Crystal record: GaIn2BAs4 (P3m1)

This crystal was modelled from GaAl2BP4 (P3m1; itself made from GaP by substitution) by replacing P by As, then replacing Al by In.

Structure relaxed by r2SCAN in our DFT code. Relaxed separately: PBEsol (our DFT code) and the machine-learned potential PET-OMAD-S.

Computing times, on virtual CPUs of a shared AMD EPYC server
Method | k-points | One run
r2SCAN (our DFT code) | 11×11×3 | 2.3 min on 1 CPU
PBEsol (our DFT code) | 11×11×3 | 77 s on 1 CPU
r2SCAN+D3(BJ) (GPAW) | 11×11×3 | not given
r2SCAN-L (VASP) | 11×11×3 | not given
HSE06 (our DFT code) | 10×10×3 | 2.2 min on 8 CPUs
PET-OMAD-S | n/a | under 1 s on 1 CPU
One run is the wall time to compute the 8-atom cell from scratch, at fixed geometry with those k-points, plus any analysis of its bands, orbitals and charges, which differs between methods.

The hardness isn't simulated, but is estimated as 0.151 times the shear modulus, by Teter's empirical rule. In tests on known covalent crystals, that was typically within 20% of the measured hardness, and at times 50% off. It leaves out the hardening of real samples by alloying, dopants and other defects.

Property | r2SCAN | PBEsol | PET-OMAD-S
Formation energy (eV/atom) | −0.070 | 0.070 | 0.059
Volume per atom (Å³) | 23.31 | 22.99 | 23.07
Bulk modulus (GPa) | n/a | 66 | 64
Vickers hardness estimate (GPa) | n/a | 4.6 | 4.2
Shear modulus (GPa) | n/a | 30 | 28

It has no band gap in r2SCAN. It has none in HSE06 either. The hybrid B3PW91 in the program VASP has no result, as it ends with partly filled bands, in which exact exchange at long range can trap a run. The tight-binding model GFN1-xTB has no result, as it failed a test of convergence.

At 0 K, r2SCAN finds no imaginary vibration at the zone centre.

The crystal is trigonal (P3m1). Its primitive cell in POSCAR format:
GaIn2BAs4
1.0
4.0014 0 0
-2.0007 3.4653 0
0 0 13.4503
B In As Ga
1 2 4 1
Direct
0.6667 0.3333 0.5141
0 0 0.2695
0.6667 0.3333 0.9946
0 0 0.4656
0.6667 0.3333 0.188
0 0 0.9136
0.6667 0.3333 0.6697
0 0 0.7329